Crystal record: SnC4Si (P3m1)

SnC4Si was derived from SnGe4Si (P3m1; itself made from Ge by substitution) by replacing Ge by C.

Method
The geometry is from PBE (GPAW, 550 eV cutoff) under symmetry constraints. Values from the machine-learned potential MACE-MPA-0 follow a separate relaxation.

Computing times, on virtual CPUs of a shared server
Method | k-points | One run
PBE (GPAW) | 12×12×2 | 2.2 min on 2 CPUs
MACE-MPA-0 | n/a | 1 s on 1 CPU
One run is the wall time to compute the 12-atom cell from scratch, at fixed geometry with those k-points, plus any analysis of its bands, orbitals and charges, which differs between methods.

An atom moved by 1.3 Å as the cell relaxed, so its bonds may not be those that it was built with. The cell's proportions changed by 36% as it relaxed. A machine-learned potential finds that this structure, once disturbed, distorts and gains at least 276 meV per atom. The density of states is a broadened average over interpolated bands, and can be 20% or more from the value at the Fermi level itself. The formation energy's elemental references include diamond-cubic C.

Properties
Method | Formation energy (eV/atom) | Volume per atom (Å³) | Density of states within 0.4 eV of E_F (states/eV per atom)
PBE | 0.906 | 10.63 | 0.22
MACE-MPA-0 | 0.835 | 10.33 | n/a

It has no band gap in PBE.

Stability
At 0 K, MACE-MPA-0 finds it unstable against strain. In PBE it is unstable against its elements.

Structure
The crystal is trigonal (P3m1). Its primitive cell in fractional coordinates:
a, b, c = 2.813, 2.813, 18.624 Å; α, β, γ = 90°, 90°, 120°
Si 0.6667 0.3333 0.8646
Si 0 0 0.5469
C 0 0 0.988
C 0.6667 0.3333 0.972
C 0.3333 0.6667 0.8294
C 0 0 0.4403
C 0.6667 0.3333 0.4135
C 0.6667 0.3333 0.3313
C 0.3333 0.6667 0.3017
C 0.3333 0.6667 0.2235
Sn 0.3333 0.6667 0.7082
Sn 0 0 0.1307